Relaxed structures: NiAgIr3

In NiAgIr3, every Ir atom was replaced by Al or Mn. Each began in the structure of NiAgIr3, and the atoms and the lattice relaxed within its symmetry.

NiAgIr3 (Cm), relaxed in r2SCAN (VASP):
{"group": "Cm", "cell": {"a": 9.031, "b": 2.73, "c": 6.665, "beta": 120.44}, "sites": [["Ag", "2a", 0.0955, 0.5, 0.3904], ["Ir", "2a", 0.208, 0, 0.8252], ["Ir", "2a", 0.4073, 0, 0.6008], ["Ir", "2a", 0.4945, 0.5, 0.9826], ["Ni", "2a", 0.2947, 0.5, 0.201]]}

NiAgAl3 (Cm), relaxed in r2SCAN (VASP):
{"group": "Cm", "cell": {"a": 10.584, "b": 2.753, "c": 6.59, "beta": 128.4}, "sites": [["Ag", "2a", 0.0665, 0.5, 0.4011], ["Al", "2a", 0.045, 0, 0.0078], ["Al", "2a", 0.2586, 0, 0.8625], ["Al", "2a", 0.35, 0, 0.5436], ["Ni", "2a", 0.28, 0.5, 0.1849]]}

NiAgAl3 (Cm), held on the lattice of NiAgIr3, relaxed in PBEsol (Quantum ESPRESSO):
{"group": "Cm", "cell": {"a": 8.956, "b": 2.713, "c": 6.61, "beta": 120.27}, "sites": [["Ag", "2a", 0.4054, 0, 0.5916], ["Al", "2a", 0.1138, 0.5, 0.4331], ["Al", "2a", 0.286, 0.5, 0.1733], ["Al", "2a", 0.4818, 0.5, 0.9805], ["Ni", "2a", 0.2131, 0, 0.8214]]}

NiAgAl3 (Cm), held on the lattice of NiAgIr3, relaxed in r2SCAN (VASP):
{"group": "Cm", "cell": {"a": 9.031, "b": 2.73, "c": 6.665, "beta": 120.44}, "sites": [["Ag", "2a", 0.4053, 0, 0.5924], ["Al", "2a", 0.1123, 0.5, 0.4314], ["Al", "2a", 0.2856, 0.5, 0.172], ["Al", "2a", 0.4822, 0.5, 0.9826], ["Ni", "2a", 0.2146, 0, 0.8217]]}
